Computed properties of Ti2Ru3BiSb (R3m)

This crystal was built from Ti2Ru3Sb2 (R3m) by making a 1 + 1 superlattice of Sb and Bi (0001) planes (on the ordered crystal's own axes).

r2SCAN: meta-GGA DFT (VASP), gave the structure
HSE06: hybrid DFT (VASP), at the r2SCAN geometry
PBEsol: plane-wave DFT (VASP), relaxed for itself

Computing times, on virtual CPUs of a shared AMD EPYC server
Method | k-points | One run
r2SCAN (VASP) | 7×7×7 | not given
r2SCAN (GPAW) | 7×7×7 | 12 min on 8 CPUs
PBEsol (VASP) | 7×7×7 | not given
MVS (VASP) | 7×7×7 | not given
GLLB-SC (GPAW) | 7×7×7 | 9.6 min on 2 CPUs
PBEsol0 (VASP) | 4×4×4 | not given
HSE06 (VASP) | 4×4×4 | not given
PBEsol+DMFT (w2dynamics) | 8×8×8 | not given
One run is the wall time to compute the 7-atom cell from scratch, at fixed geometry with those k-points, plus any analysis of its bands, orbitals and charges, which differs between methods. DMFT's k-points and times are for primitive cells, which can have fewer atoms, and one run covers its bands and all the iterations of its loop.

Spin-orbit coupling is left out of the properties listed below, though the crystal holds Bi and Sb.

data_Ti2Ru3BiSb
_symmetry_space_group_name_H-M 'R3m'
_symmetry_Int_Tables_number 160
_cell_length_a 4.44
_cell_length_b 4.44
_cell_length_c 21.334
_cell_angle_alpha 90
_cell_angle_beta 90
_cell_angle_gamma 120
loop_
_atom_site_label
_atom_site_fract_x
_atom_site_fract_y
_atom_site_fract_z
Ti1 0 0 0.0012
Ti2 0 0 0.4916
Ru1 0 0 0.122
Ru2 0 0 0.6198
Ru3 0 0 0.87
Bi1 0 0 0.254
Sb1 0 0 0.7427

Property | r2SCAN | HSE06 | PBEsol
Band gap (eV) | 0.50 | 1.05 | 0.26
Formation energy (eV/atom) | −0.435 | n/a | −0.366
Volume per atom (Å³) | 17.34 | n/a | 17.02
Harmonic-mean electron mass (m_e) | 0.683 | n/a | n/a
Harmonic-mean hole mass (m_e) | 0.59 | n/a | n/a

In r2SCAN the gap is indirect; the valence edge is mainly Ti d; the conduction edge is mainly Ti d. The hybrid PBEsol0 in the program VASP disagrees on the band gap, giving 1.66 eV. Dynamical mean-field theory (PBEsol+DMFT in w2dynamics; U = 4.7 eV and J = 0.62 eV on Ru d; U = 3.7 eV and J = 0.57 eV on Ti d; a static U of 2 eV on Sb p) describes the paramagnet at 600 K. Such results depend on U and J, and a gap is typically 0.6 eV off. The paramagnet is an insulator, whose states are 80% Ti and Ru d just below the gap and 88% just above. It has a gap of about 0.4 eV and no large unscreened d moment.

At 0 K, the machine-learned potential MACE-MPA-0 finds no imaginary vibration in a supercell of 28 atoms.